Relaxed structures: NaGdSe2

Films of NaGdSe2 with (11-20) faces were cut to different thicknesses. Each has the bulk's composition, and bare surfaces. The in-plane lattice was held at the bulk's, and all atoms relaxed.

The (11-20) surface of NaGdSe2 (R-3m), 4.1 Å film, spin-polarized, relaxed in PBEsol:
8
Lattice="7.2748 0.0001 0 -2.3467 6.7606 0 0 0 15.0658" pbc="T T F"
Se 1.413 1.559 6.377
Se 3.515 5.202 6.377
Na -1.173 3.38 6.741
Gd 3.637 0 7.002
Gd 2.464 3.38 8.064
Na 0 0 8.325
Se 4.688 1.822 8.689
Se 0.24 4.939 8.689

The (11-20) surface of NaGdSe2 (R-3m), 4.1 Å film, spin-polarized, relaxed in r2SCAN:
8
Lattice="7.3328 -0.0065 0 -2.3715 6.8321 0 0 0 15.0658" pbc="T T F"
Se 1.42 1.562 6.372
Se 3.542 5.263 6.372
Na -1.186 3.416 6.748
Gd 3.666 -0.003 7.017
Gd 2.481 3.413 8.049
Na 0 0 8.318
Se 4.727 1.847 8.694
Se 0.234 4.978 8.694

The (11-20) surface of NaGdSe2 (R-3m), 6.2 Å film, spin-polarized, relaxed in PBEsol:
12
Lattice="7.2748 0.0001 0 -2.3467 6.7606 0 0 0 17.1317" pbc="T T F"
Se 1.483 1.662 6.466
Se 3.445 5.099 6.466
Na -1.173 3.38 6.566
Gd 3.637 0 6.693
Na 0 0 8.566
Se 4.816 1.678 8.566
Gd 2.464 3.38 8.566
Se 0.112 5.083 8.566
Gd 3.637 0 10.438
Na -1.173 3.38 10.566
Se 1.483 1.662 10.666
Se 3.445 5.099 10.666

The (11-20) surface of NaGdSe2 (R-3m), 6.2 Å film, spin-polarized, relaxed in r2SCAN:
12
Lattice="7.3328 -0.0065 0 -2.3715 6.8321 0 0 0 17.1317" pbc="T T F"
Se 1.491 1.666 6.449
Se 3.47 5.16 6.449
Na -1.186 3.416 6.558
Gd 3.666 -0.003 6.684
Na 0 0 8.566
Se 4.86 1.698 8.566
Gd 2.481 3.413 8.566
Se 0.101 5.127 8.566
Gd 3.666 -0.003 10.448
Na -1.186 3.416 10.574
Se 1.491 1.666 10.683
Se 3.47 5.16 10.683

The (11-20) surface of NaGdSe2 (R-3m), 8.3 Å film, spin-polarized, relaxed in PBEsol:
16
Lattice="7.2748 0.0001 0 -2.3467 6.7606 0 0 0 19.1975" pbc="T T F"
Se 1.466 1.64 6.419
Se 3.462 5.12 6.419
Na -1.173 3.38 6.687
Gd 3.637 0 6.825
Gd 2.464 3.38 8.347
Na 0 0 8.363
Se 4.777 1.674 8.642
Se 0.151 5.087 8.642
Se 1.325 1.706 10.556
Se 3.603 5.054 10.556
Na -1.173 3.38 10.835
Gd 3.637 0 10.851
Gd 2.464 3.38 12.373
Na 0 0 12.511
Se 4.635 1.74 12.779
Se 0.293 5.021 12.779

The (11-20) surface of NaGdSe2 (R-3m), 8.3 Å film, spin-polarized, relaxed in r2SCAN:
16
Lattice="7.3328 -0.0065 0 -2.3715 6.8321 0 0 0 19.1975" pbc="T T F"
Se 1.469 1.647 6.392
Se 3.493 5.179 6.392
Na -1.186 3.416 6.667
Gd 3.666 -0.003 6.805
Gd 2.481 3.413 8.318
Na 0 0 8.353
Se 4.819 1.695 8.621
Se 0.143 5.13 8.621
Se 1.328 1.714 10.577
Se 3.633 5.111 10.577
Na -1.186 3.416 10.845
Gd 3.666 -0.003 10.88
Gd 2.481 3.413 12.392
Na 0 0 12.531
Se 4.678 1.763 12.805
Se 0.283 5.063 12.805
